AlIn3Ga4N6Sb2 (Pm)

This crystal was built from In2Ga2P3Sb (R3m; itself made from InP by substitution) by replacing 25% of the In by Al in an ordered pattern, then replacing P by N.

How was it computed?
We optimised the atoms and lattice with plane-wave r2SCAN in VASP, keeping the symmetry. For comparison we relaxed it with the machine-learned potential PET-OMAD-S.

Computing times, on virtual CPUs of a shared Intel Xeon server
Method | k-points | One run
r2SCAN (VASP) | 10×6×3 | 4.8 min on 16 CPUs
HSE06 (VASP) | 5×3×2 | 28 min on 16 CPUs
PET-OMAD-S | n/a | under 1 s on 1 CPU
One run is the wall time to compute the 16-atom cell from scratch, at fixed geometry with those k-points, plus any analysis of its bands, orbitals and charges, which differs between methods.

An atom moved by 1.2 Å as the cell relaxed, so its bonds may not be those that it was built with. The cell's proportions changed by 24% as it relaxed. A machine-learned potential finds that this structure, once disturbed, distorts and gains at least 18 meV per atom. The density of states is a broadened average over interpolated bands, and can be 20% or more from the value at the Fermi level itself.

Where are the atoms?
The crystal is monoclinic (Pm). Its primitive cell in extended XYZ format, in Å:
16
Lattice="3.3389 0 0 0 -5.8496 0.2003 0 2.4389 -13.4734" pbc="T T T"
N 0 -3.597 -6.311
N 1.669 -0.32 -6.296
N 1.669 1.35 -8.945
N 0 -1.586 -9.136
N 0 0.272 -12.059
N 1.669 -2.7 -12.016
Ga 0 2.165 -12.775
Ga 1.669 -0.744 -12.623
Ga 0 -2.98 -4.421
Ga 1.669 -0.934 -4.422
Al 1.669 -4.437 -6.843
In 0 -1.49 -7.028
In 0 0.385 -9.857
In 1.669 -2.654 -9.832
Sb 0 -0.099 -2.079
Sb 1.669 -3.334 -1.853

What does the calculation predict?
Formation energy (eV/atom): r2SCAN gives −0.204, PET-OMAD-S gives −0.165
Volume per atom (Å³): r2SCAN gives 16.35, PET-OMAD-S gives 16.15
Density of states within 0.4 eV of E_F (states/eV per atom): r2SCAN gives 0.17

It has no band gap in r2SCAN.

What is known of its stability?
At 0 K, PET-OMAD-S finds a vibration that is very soft or unstable.